Relaxed structures: Ti4AlCN2

In Ti4AlCN2, every Al atom was replaced by Mo or In. Each began in the structure of Ti4AlCN2, and the atoms and the lattice relaxed within its symmetry.

Ti4AlCN2 (P-6m2), relaxed in r2SCAN (VASP):
{"group": "P-6m2", "cell": {"a": 2.995, "c": 11.928}, "sites": [["Al", "1a", 0, 0, 0], ["C", "1d", "1/3", "2/3", 0.5], ["N", "2i", "2/3", "1/3", 0.2842], ["Ti", "2g", 0, 0, 0.3874], ["Ti", "2h", "1/3", "2/3", 0.1865]]}

Ti4AlCN2 (P-6m2), relaxed in PBEsol (Quantum ESPRESSO):
{"group": "P-6m2", "cell": {"a": 2.971, "c": 11.868}, "sites": [["Al", "1a", 0, 0, 0], ["C", "1d", "1/3", "2/3", 0.5], ["N", "2i", "2/3", "1/3", 0.284], ["Ti", "2g", 0, 0, 0.3868], ["Ti", "2h", "1/3", "2/3", 0.1876]]}

Ti4AlCN2 (P-6m2), relaxed in mBEEF (VASP):
{"group": "P-6m2", "cell": {"a": 2.988, "c": 11.842}, "sites": [["Al", "1a", 0, 0, 0], ["C", "1d", "1/3", "2/3", 0.5], ["N", "2i", "2/3", "1/3", 0.2835], ["Ti", "2g", 0, 0, 0.3871], ["Ti", "2h", "1/3", "2/3", 0.1852]]}

Ti4MoCN2 (P-6m2), unstable to distortion according to a learned potential, relaxed in PBEsol (Quantum ESPRESSO):
{"group": "P-6m2", "cell": {"a": 2.936, "c": 12.12}, "sites": [["C", "1d", "1/3", "2/3", 0.5], ["Mo", "1a", 0, 0, 0], ["N", "2i", "2/3", "1/3", 0.2872], ["Ti", "2g", 0, 0, 0.3891], ["Ti", "2h", "1/3", "2/3", 0.1902]]}

Ti4MoCN2 (P-6m2), unstable to distortion according to a learned potential, relaxed in mBEEF (VASP):
{"group": "P-6m2", "cell": {"a": 2.958, "c": 12.115}, "sites": [["C", "1d", "1/3", "2/3", 0.5], ["Mo", "1a", 0, 0, 0], ["N", "2i", "2/3", "1/3", 0.2872], ["Ti", "2g", 0, 0, 0.3899], ["Ti", "2h", "1/3", "2/3", 0.1886]]}

Ti4InCN2 (P-6m2), relaxed in PBEsol (Quantum ESPRESSO):
{"group": "P-6m2", "cell": {"a": 3.008, "c": 12.122}, "sites": [["C", "1d", "1/3", "2/3", 0.5], ["In", "1a", 0, 0, 0], ["N", "2i", "2/3", "1/3", 0.289], ["Ti", "2g", 0, 0, 0.3896], ["Ti", "2h", "1/3", "2/3", 0.1972]]}

Ti4InCN2 (P-6m2), relaxed in mBEEF (VASP):
{"group": "P-6m2", "cell": {"a": 3.025, "c": 12.152}, "sites": [["C", "1d", "1/3", "2/3", 0.5], ["In", "1a", 0, 0, 0], ["N", "2i", "2/3", "1/3", 0.2891], ["Ti", "2g", 0, 0, 0.3905], ["Ti", "2h", "1/3", "2/3", 0.1965]]}

Ti4InCN2 (P-6m2), held on the lattice of Ti4AlCN2, relaxed in r2SCAN (VASP):
{"group": "P-6m2", "cell": {"a": 2.995, "c": 11.928}, "sites": [["C", "1d", "1/3", "2/3", 0.5], ["In", "1a", 0, 0, 0], ["N", "2i", "2/3", "1/3", 0.2877], ["Ti", "2g", 0, 0, 0.3892], ["Ti", "2h", "1/3", "2/3", 0.194]]}

Ti4InCN2 (P-6m2), held on the lattice of Ti4AlCN2, relaxed in PBEsol (Quantum ESPRESSO):
{"group": "P-6m2", "cell": {"a": 2.971, "c": 11.869}, "sites": [["C", "1d", "1/3", "2/3", 0.5], ["In", "1a", 0, 0, 0], ["N", "2i", "2/3", "1/3", 0.2874], ["Ti", "2g", 0, 0, 0.3885], ["Ti", "2h", "1/3", "2/3", 0.1944]]}

Ti4InCN2 (P-6m2), held on the lattice of Ti4AlCN2, relaxed in mBEEF (VASP):
{"group": "P-6m2", "cell": {"a": 2.988, "c": 11.844}, "sites": [["C", "1d", "1/3", "2/3", 0.5], ["In", "1a", 0, 0, 0], ["N", "2i", "2/3", "1/3", 0.2872], ["Ti", "2g", 0, 0, 0.3891], ["Ti", "2h", "1/3", "2/3", 0.1934]]}
